Tetragonal Zr2RhNiCu2Al2 from first principles

This crystal was derived from Hf2RhNiCu2Al2 (P-4m2) by replacing Hf by Zr.

Method
The DFT code relaxed the cell in r2SCAN, with the DFT code's soft PAW datasets, plane waves to 500 eV, Gaussian smearing of 0.1 eV. A copy was also relaxed with the hybrid HSE06, PBEsol and the machine-learned potential PET-OMat-S.

Computing times, on virtual CPUs of a shared AMD EPYC server
Method | k-points | One run
r2SCAN | 9×9×6 | 87 s on 1 CPU
PBEsol | 9×9×6 | 58 s on 1 CPU
r2SCAN+rVV10 | 9×9×6 | 53 s on 1 CPU
HSE06 | 7×7×5 | 68 s on 4 CPUs
PET-OMat-S | n/a | under 1 s on 1 CPU
One run is the wall time to compute the 8-atom cell from scratch, at fixed geometry with those k-points, plus any analysis of its bands, orbitals and charges, which differs between methods.

The properties listed below are for a state with no moment on Ni. HSE06 tends to make a metal's bands too wide and its moments too large, so a GGA is often nearer to measurement. The density of states is a broadened average over interpolated bands, and can be 20% or more from the value at the Fermi level itself.

Properties
Property | r2SCAN | HSE06 | PBEsol | PET-OMat-S
Formation energy (eV/atom) | −0.590 | −0.632 | −0.564 | −0.562
Volume per atom (Å³) | 14.95 | 14.98 | 14.72 | 15.17
Density of states at E_F (states/eV per atom) | 0.59 | 0.48 | 0.62 | n/a
Highest phonon at Γ (cm⁻¹) | n/a | n/a | 297 | 279

It has no band gap in r2SCAN. It has none in HSE06 either.

Stability
At 0 K, PBEsol finds it unstable against strain.

Structure
data_Zr2RhNiCu2Al2
_symmetry_space_group_name_H-M 'P-4m2'
_symmetry_Int_Tables_number 115
_cell_length_a 4.388
_cell_length_b 4.388
_cell_length_c 6.211
_cell_angle_alpha 90
_cell_angle_beta 90
_cell_angle_gamma 90
loop_
_atom_site_label
_atom_site_fract_x
_atom_site_fract_y
_atom_site_fract_z
Al1 0.5 0 0.2494
Ni1 0 0 0
Cu1 0.5 0.5 0
Cu2 0 0 0.5
Rh1 0.5 0.5 0.5
Zr1 0 0.5 0.2408